MoIrSiGe (Pmm2)

This crystal was derived from MoRuSiGe (Pmm2; itself made from RuSi by substitution) by replacing Ru by Ir.

PBE: plane-wave DFT (VASP), gave the structure
PET-OMat-S: machine-learned potential, relaxed for itself

Computing times, on virtual CPUs of a shared server
Method | k-points | One run
PBE (VASP) | 10×7×2 | not given
MS2 (GPAW) | 10×7×2 | 5.4 min on 8 CPUs
PET-OMat-S | n/a | under 1 s on 1 CPU
One run is the wall time to compute the 12-atom cell from scratch, at fixed geometry with those k-points, plus any analysis of its bands, orbitals and charges, which differs between methods.

The density of states is a broadened average over interpolated bands, and can be 20% or more from the value at the Fermi level itself.

Method | Formation energy (eV/atom) | Volume per atom (Å³) | Bulk modulus (GPa) | Density of states within 0.4 eV of E_F (states/eV per atom)
PBE | −0.181 | 14.30 | n/a | 0.56
PET-OMat-S | −0.181 | 14.30 | 209 | n/a

It has no band gap in PBE, and the states at the Fermi level are mainly Mo d and Ir d.

At 0 K, PET-OMat-S finds no imaginary vibration in a supercell of 48 atoms.

The crystal is orthorhombic (Pmm2). Its primitive cell in fractional coordinates:
a, b, c = 3.057, 4.32, 12.999 Å; α, β, γ = 90°, 90°, 90°
Si 0.5 0.5 0.3414
Si 0.5 0 0.4964
Si 0.5 0.5 0.6655
Ge 0.5 0.5 0.9975
Ge 0.5 0 0.1708
Ge 0.5 0 0.8272
Mo 0 0 0.334
Mo 0 0.5 0.5041
Mo 0 0.5 0.8293
Ir 0 0 0.0072
Ir 0 0.5 0.1679
Ir 0 0 0.6588